HgZn3Se4 (P-4m2)

This crystal was modelled from CdZn3Se4 (P-4m2) by replacing Cd by Hg.

How was it computed?
VASP relaxed the cell in PBEsol, with PBE PAW potentials (Zn, Se, Hg), a 450 eV cutoff, Gaussian smearing of 0.02 eV. A copy was also relaxed with the hybrid HSE06 (VASP) and the machine-learned potential PET-OMat-S.

Computing times, on virtual CPUs of a shared Intel Xeon server
Method | k-points | One run
PBEsol (VASP) | 6×6×2 | not given
r2SCAN (GPAW) | 6×6×2 | 5.1 min on 4 CPUs
SCAN+rVV10 (VASP) | 6×6×2 | not given
HSEsol (VASP) | 5×5×2 | not given
HSE06 (VASP) | 5×5×2 | not given
PET-OMat-S | n/a | under 1 s on 1 CPU
One run is the wall time to compute the 8-atom cell from scratch, at fixed geometry with those k-points, plus any analysis of its bands, orbitals and charges, which differs between methods. Semilocal runs correct the energies, forces and stresses of HSEsol (VASP) and HSE06 (VASP) for a coarse k-mesh, and a single run's time leaves them out.

Spin-orbit coupling is left out of the properties listed below, though the crystal holds Hg. The HSE06 k-mesh is coarse, which can put its gap about 0.05 eV off.

Where are the atoms?
data_HgZn3Se4
_symmetry_space_group_name_H-M 'P-4m2'
_symmetry_Int_Tables_number 115
_cell_length_a 4.06
_cell_length_b 4.06
_cell_length_c 11.612
_cell_angle_alpha 90
_cell_angle_beta 90
_cell_angle_gamma 90
loop_
_atom_site_label
_atom_site_fract_x
_atom_site_fract_y
_atom_site_fract_z
Zn1 0 0 0.5
Zn2 0.5 0.5 0.2624
Se1 0 0.5 0.1451
Se2 0.5 0 0.3812
Hg1 0 0 0

Zn has 4 Se at 2.44 to 2.45 Å; Hg has 4 Se at 2.64 Å.

What does the calculation predict?
Property | Method and value
Band gap (eV) | PBEsol gives 0.45, HSE06 gives 1.47
Formation energy (eV/atom) | PBEsol gives −0.536, HSE06 gives −0.718, PET-OMat-S gives −0.570
Volume per atom (Å³) | PBEsol gives 23.92, HSE06 gives 24.60, PET-OMat-S gives 25.28
Bulk modulus (GPa) | PBEsol gives 62, PET-OMat-S gives 52
Harmonic-mean electron mass (m_e) | PBEsol gives 0.048, HSE06 gives 0.105
Harmonic-mean hole mass (m_e) | PBEsol gives 0.12, HSE06 gives 0.26

In PBEsol the gap is direct; the valence edge is mainly Se p; the conduction edge is mainly Se s and Zn s.

What is known of its stability?
At 0 K, PBEsol finds no imaginary vibration at the zone centre.